Relaxed structures: Ti3VSi3Ge

Biaxial strain was applied to Ti3VSi3Ge in the (010) plane. Positive strain is tensile. Indices refer to the conventional cell of the ordered crystal (Pm). The atoms and the rest of the lattice relaxed, so that the only stress is the imposed one.

Ti3VSi3Ge (Pm), -1% biaxial strain in the (010) plane, relaxed in PBEsol (VASP):
{"group": "Pm", "cell": {"a": 4.246, "b": 3.568, "c": 7.407, "beta": 92.88}, "sites": [["Ge", "1b", 0.9468, 0.5, 0.7452], ["Si", "1a", 0.4328, 0, 0.7473], ["Si", "1a", 0.4588, 0, 0.2539], ["Si", "1b", 0.9433, 0.5, 0.2554], ["Ti", "1a", 0.9502, 0, 0.0089], ["Ti", "1b", 0.4495, 0.5, 0.0002], ["Ti", "1b", 0.4545, 0.5, 0.4999], ["V", "1a", 0.9581, 0, 0.4891]]}

Ti3VSi3Ge (Pm), +1% biaxial strain in the (010) plane, relaxed in PBEsol (VASP):
{"group": "Pm", "cell": {"a": 4.332, "b": 3.497, "c": 7.557, "beta": 92.88}, "sites": [["Ge", "1b", 0.9434, 0.5, 0.7446], ["Si", "1a", 0.4219, 0, 0.7484], ["Si", "1a", 0.4596, 0, 0.2537], ["Si", "1b", 0.9387, 0.5, 0.2558], ["Ti", "1a", 0.9534, 0, 0.0087], ["Ti", "1b", 0.4523, 0.5, 0.9996], ["Ti", "1b", 0.4596, 0.5, 0.5005], ["V", "1a", 0.965, 0, 0.4887]]}

Ti3VSi3Ge (Pm), +2% biaxial strain in the (010) plane, relaxed in PBEsol (VASP):
{"group": "Pm", "cell": {"a": 4.375, "b": 3.463, "c": 7.632, "beta": 92.88}, "sites": [["Ge", "1b", 0.9406, 0.5, 0.7442], ["Si", "1a", 0.4136, 0, 0.749], ["Si", "1a", 0.4584, 0, 0.2536], ["Si", "1b", 0.9329, 0.5, 0.2562], ["Ti", "1a", 0.9578, 0, 0.0089], ["Ti", "1b", 0.4566, 0.5, 0.999], ["Ti", "1b", 0.4636, 0.5, 0.501], ["V", "1a", 0.9706, 0, 0.4881]]}

Ti3VSi3Ge (Pm), +2% biaxial strain in the (010) plane, other dimensions held, relaxed in PBEsol (VASP):
{"group": "Pm", "cell": {"a": 4.375, "b": 3.532, "c": 7.632, "beta": 92.88}, "sites": [["Ge", "1b", 0.9411, 0.5, 0.7443], ["Si", "1a", 0.4128, 0, 0.749], ["Si", "1a", 0.4601, 0, 0.254], ["Si", "1b", 0.933, 0.5, 0.2562], ["Ti", "1a", 0.9574, 0, 0.0098], ["Ti", "1b", 0.456, 0.5, 0.9989], ["Ti", "1b", 0.4627, 0.5, 0.5011], ["V", "1a", 0.9709, 0, 0.4869]]}
